Relaxed structures: In3AgSn

In In3AgSn, every In atom was replaced by Al, Ga, Pd or Sb. Each began in the structure of In3AgSn, and the atoms and the lattice relaxed within its symmetry.

In3AgSn (Cm), relaxed in PBE (CP2K):
{"group": "Cm", "cell": {"a": 5.937, "b": 3.478, "c": 12.636, "beta": 97.19}, "sites": [["Ag", "2a", 0.2052, 0, 0.6044], ["In", "2a", 0.0882, 0.5, 0.7793], ["In", "2a", 0.3979, 0, 0.2034], ["In", "2a", 0.4877, 0.5, 0.9903], ["Sn", "2a", 0.3211, 0.5, 0.4227]]}

Al3AgSn (Cm), unstable to distortion according to a learned potential, relaxed in PBE (CP2K):
{"group": "Cm", "cell": {"a": 5.373, "b": 3.115, "c": 11.748, "beta": 96.02}, "sites": [["Ag", "2a", 0.2383, 0, 0.6289], ["Al", "2a", 0.1152, 0.5, 0.8077], ["Al", "2a", 0.3725, 0, 0.1748], ["Al", "2a", 0.4924, 0.5, 0.9909], ["Sn", "2a", 0.2817, 0.5, 0.3978]]}

Pd3AgSn (started in R3m), relaxed in PBE (CP2K):
{"group": "Cm", "cell": {"a": 5.225, "b": 3.013, "c": 11.557, "beta": 98.68}, "sites": [["Ag", "2a", 0.2947, 0.5, 0.3853], ["Pd", "2a", 0.0005, 0, 0.0015], ["Pd", "2a", 0.103, 0.5, 0.8089], ["Pd", "2a", 0.3965, 0, 0.1896], ["Sn", "2a", 0.2053, 0, 0.6147]]}

Sb3AgSn (Cm), unstable to distortion according to a learned potential, relaxed in PBE (CP2K):
{"group": "Cm", "cell": {"a": 5.371, "b": 3.975, "c": 12.33, "beta": 92.33}, "sites": [["Ag", "2a", 0.1938, 0, 0.4007], ["Sb", "2a", 0.0432, 0.5, 0.223], ["Sb", "2a", 0.4382, 0, 0.7917], ["Sb", "2a", 0.4876, 0.5, 0.0055], ["Sn", "2a", 0.3372, 0.5, 0.5791]]}

Sb3AgSn (Cm), held on the lattice of In3AgSn, relaxed in PBEsol (VASP):
{"group": "Cm", "cell": {"a": 5.735, "b": 3.372, "c": 12.377, "beta": 96.79}, "sites": [["Ag", "2a", 0.2031, 0, 0.5986], ["Sb", "2a", 0.0763, 0.5, 0.7744], ["Sb", "2a", 0.4398, 0, 0.2121], ["Sb", "2a", 0.4504, 0.5, 0.992], ["Sn", "2a", 0.3304, 0.5, 0.423]]}

Sb3AgSn (Cm), held on the lattice of In3AgSn, relaxed in PBE (CP2K):
{"group": "Cm", "cell": {"a": 5.935, "b": 3.477, "c": 12.638, "beta": 97.17}, "sites": [["Ag", "2a", 0.2053, 0, 0.5991], ["Sb", "2a", 0.0833, 0.5, 0.7735], ["Sb", "2a", 0.44, 0.5, 0.9911], ["Sb", "2a", 0.4416, 0, 0.2132], ["Sn", "2a", 0.3298, 0.5, 0.423]]}
